Relaxed structures: YPdNiIn

Films of YPdNiIn with (110) faces were cut to different thicknesses. Each has the bulk's composition, and bare surfaces. The in-plane lattice was held at the bulk's, and all atoms relaxed.

YPdNiIn (F-43m), relaxed in PBEsol:
{"group": "F-43m", "cell": {"a": 6.565}, "sites": [["In", "4b", 0, 0, 0.5], ["Ni", "4c", 0.25, 0.25, 0.25], ["Pd", "4d", 0.25, 0.25, 0.75], ["Y", "4a", 0, 0, 0]]}

YPdNiIn (F-43m), relaxed in r2SCAN+rVV10:
{"group": "F-43m", "cell": {"a": 6.591}, "sites": [["In", "4b", 0, 0, 0.5], ["Ni", "4c", 0.25, 0.25, 0.25], ["Pd", "4d", 0.25, 0.25, 0.75], ["Y", "4a", 0, 0, 0]]}

The (110) surface of YPdNiIn (F-43m), 4.6 Å film, relaxed in r2SCAN:
8
Lattice="6.6202 0 0 0 4.6812 0 0 0 15.3215" pbc="T T F"
Y 3.319 2.341 6.324
In 6.581 2.341 6.591
Pd 1.416 0 6.678
Ni 5.235 0 6.868
Ni 1.925 2.341 8.454
Pd 4.726 2.341 8.643
In 3.271 0 8.73
Y 0.008 0 8.997

The (110) surface of YPdNiIn (F-43m), 4.6 Å film, relaxed in PBEsol:
8
Lattice="6.5654 0 0 0 4.6424 0 0 0 15.3215" pbc="T T F"
Y 3.29 2.321 6.329
In 6.528 2.321 6.59
Pd 1.408 0 6.686
Ni 5.187 0 6.869
Ni 1.904 2.321 8.452
Pd 4.691 2.321 8.636
In 3.245 0 8.731
Y 0.008 0 8.993

The (110) surface of YPdNiIn (F-43m), 4.6 Å film, relaxed in r2SCAN+rVV10:
8
Lattice="6.5905 0 0 0 4.6602 0 0 0 15.3215" pbc="T T F"
Y 3.303 2.33 6.311
In 6.552 2.33 6.587
Pd 1.411 0 6.685
Ni 5.21 0 6.87
Ni 1.915 2.33 8.451
Pd 4.707 2.33 8.636
In 3.256 0 8.735
Y 0.008 0 9.011

The (110) surface of YPdNiIn (F-43m), 7.0 Å film, relaxed in r2SCAN:
12
Lattice="6.6202 0 0 0 4.6812 0 0 0 17.643" pbc="T T F"
Y 3.299 2.341 6.386
In 6.563 2.341 6.478
Pd 1.496 0 6.552
Ni 5.139 0 6.695
Y 0.025 0 8.821
In 3.302 0 8.821
Ni 1.916 2.341 8.821
Pd 4.796 2.341 8.821
Ni 5.139 0 10.948
Pd 1.496 0 11.09
In 6.563 2.341 11.165
Y 3.299 2.341 11.257

The (110) surface of YPdNiIn (F-43m), 7.0 Å film, relaxed in PBEsol:
12
Lattice="6.5654 0 0 0 4.6424 0 0 0 17.643" pbc="T T F"
Y 3.276 2.321 6.398
In 6.519 2.321 6.516
Pd 1.499 0 6.571
Ni 5.079 0 6.717
Y 0.021 0 8.821
In 3.268 0 8.821
Ni 1.887 2.321 8.821
Pd 4.754 2.321 8.821
Ni 5.079 0 10.926
Pd 1.499 0 11.072
In 6.519 2.321 11.127
Y 3.276 2.321 11.245

The (110) surface of YPdNiIn (F-43m), 7.0 Å film, relaxed in r2SCAN+rVV10:
12
Lattice="6.5905 0 0 0 4.6602 0 0 0 17.643" pbc="T T F"
Y 3.288 2.33 6.381
In 6.538 2.33 6.491
Pd 1.5 0 6.567
Ni 5.106 0 6.704
Y 0.021 0 8.821
In 3.285 0 8.821
Ni 1.889 2.33 8.821
Pd 4.779 2.33 8.821
Ni 5.106 0 10.939
Pd 1.5 0 11.076
In 6.538 2.33 11.152
Y 3.288 2.33 11.262

The (110) surface of YPdNiIn (F-43m), 9.3 Å film, relaxed in r2SCAN:
16
Lattice="6.6202 0 0 0 4.6812 0 0 0 19.9644" pbc="T T F"
Y 3.319 2.341 6.195
In 6.59 2.341 6.4
Pd 1.389 0 6.568
Ni 5.229 0 6.707
Ni 1.9 2.341 8.368
Pd 4.806 2.341 8.542
In 3.262 0 8.6
Y 6.607 0 8.976
Y 3.297 2.341 10.988
Pd 1.496 0 11.423
In 6.572 2.341 11.365
Ni 5.21 0 11.596
Ni 1.918 2.341 13.258
Pd 4.7 2.341 13.397
In 3.279 0 13.564
Y 0.009 0 13.77

The (110) surface of YPdNiIn (F-43m), 9.3 Å film, relaxed in PBEsol:
16
Lattice="6.5654 0 0 0 4.6424 0 0 0 19.9644" pbc="T T F"
Y 3.289 2.321 6.261
In 6.536 2.321 6.439
Pd 1.401 0 6.6
Ni 5.163 0 6.743
Ni 1.857 2.321 8.441
Pd 4.788 2.321 8.594
In 3.237 0 8.662
Y 6.556 0 8.967
Y 3.274 2.321 10.998
In 6.52 2.321 11.302
Pd 1.505 0 11.371
Ni 5.14 0 11.523
Ni 1.88 2.321 13.221
Pd 4.684 2.321 13.365
In 3.253 0 13.525
Y 0.006 0 13.703

The (110) surface of YPdNiIn (F-43m), 9.3 Å film, relaxed in r2SCAN+rVV10:
16
Lattice="6.5905 0 0 0 4.6602 0 0 0 19.9644" pbc="T T F"
Y 3.303 2.33 6.209
In 6.56 2.33 6.412
Pd 1.394 0 6.585
Ni 5.195 0 6.721
Ni 1.876 2.33 8.398
In 3.249 0 8.627
Pd 4.796 2.33 8.56
Y 6.579 0 8.98
Y 3.284 2.33 10.985
In 6.545 2.33 11.337
Pd 1.501 0 11.405
Ni 5.171 0 11.566
Ni 1.9 2.33 13.243
Pd 4.689 2.33 13.379
In 3.264 0 13.552
Y 0.008 0 13.755
